Triclinic La2Fe2SiGe3 from first principles

La2Fe2SiGe3 was built from LaFeSi2 (P21/m) by replacing 75% of the Si by Ge in an ordered pattern, then rearranging the Ge and Si atoms into a pattern of space group P-1.

r2SCAN: meta-GGA DFT (our DFT code), gave the structure
HSE06: hybrid DFT (our DFT code), at the r2SCAN geometry
PBEsol: plane-wave DFT (our DFT code), relaxed for itself

Computing times, on virtual CPUs of a shared Intel Xeon server
Method | k-points | One run
r2SCAN (our DFT code) | 5×5×4 | 2 min on 4 CPUs
PBEsol (our DFT code) | 5×5×4 | 86 s on 4 CPUs
r2SCAN+rVV10 (our DFT code) | 5×5×4 | 2.1 min on 2 CPUs
HSE06 (our DFT code) | 5×5×4 | 3.9 min on 8 CPUs
HISS (our DFT code) | 5×5×4 | 7.2 min on 8 CPUs
One run is the wall time to compute the 16-atom cell from scratch, at fixed geometry with those k-points, plus any analysis of its bands, orbitals and charges, which differs between methods.

The properties listed below are for a state with no moment on Fe. HSE06 tends to make a metal's bands too wide and its moments too large, so a GGA is often nearer to measurement. The density of states is a broadened average over interpolated bands, and can be 20% or more from the value at the Fermi level itself. The k-mesh alone can make changes of about 3% in the density of states, so its trend here is hardly resolved.

Method | Formation energy (eV/atom) | Volume per atom (Å³) | Density of states within 0.4 eV of E_F (states/eV per atom)
r2SCAN | −0.441 | 18.97 | 0.55
HSE06 | n/a | n/a | 0.36
PBEsol | −0.615 | 18.47 | 0.61

It has no band gap in r2SCAN. It has none in HSE06 or HISS either. r2SCAN in the program GPAW has no result, as it didn't converge within the allowed steps.

At 0 K, the machine-learned potential PET-OMat-S finds no imaginary vibration at the zone centre. In r2SCAN another ordering, of space group Pm, lies 68 meV/atom lower.

data_La2Fe2SiGe3
_symmetry_space_group_name_H-M 'P-1'
_symmetry_Int_Tables_number 2
_cell_length_a 6.158
_cell_length_b 6.159
_cell_length_c 8.354
_cell_angle_alpha 78.21
_cell_angle_beta 78.2
_cell_angle_gamma 87.52
loop_
_atom_site_label
_atom_site_fract_x
_atom_site_fract_y
_atom_site_fract_z
Ge1 0.1537 0.8905 0.3986
Si1 0.643 0.4063 0.4002
Ge2 0.5308 0.2812 0.0008
Ge3 0.0287 0.7784 0.0001
Fe1 0.2615 0.0099 0.1066
Fe2 0.7562 0.5081 0.1163
La1 0.3264 0.0757 0.7081
La2 0.1695 0.4181 0.2912